Relaxed structures: Ag

In pure Ag, one Ag atom in 27 was replaced by Mg, Zn or Pt. All runs used one cell of 27 atoms, in which the atoms and the lattice relaxed.

Mg substituting for Ag in Ag (Fm-3m), 1 in 27, relaxed in LDA (VASP):
{"group": "Fm-3m", "cell": {"a": 12.02}, "sites": [["Ag", "24e", 0, 0, 0.3334], ["Ag", "32f", 0.1667, 0.1667, 0.3333], ["Ag", "48h", 0, 0.1665, 0.1665], ["Mg", "4a", 0, 0, 0]]}

Zn substituting for Ag in Ag (Fm-3m), 1 in 27, relaxed in LDA (VASP):
{"group": "Fm-3m", "cell": {"a": 11.989}, "sites": [["Ag", "24e", 0, 0, 0.3337], ["Ag", "32f", 0.1667, 0.1667, 0.3333], ["Ag", "48h", 0, 0.1655, 0.1655], ["Zn", "4a", 0, 0, 0]]}

Pt substituting for Ag in Ag (Fm-3m), 1 in 27, relaxed in LDA (VASP):
{"group": "Fm-3m", "cell": {"a": 11.991}, "sites": [["Ag", "24e", 0, 0, 0.3335], ["Ag", "32f", 0.1666, 0.1666, 0.3334], ["Ag", "48h", 0, 0.1662, 0.1662], ["Pt", "4a", 0, 0, 0]]}
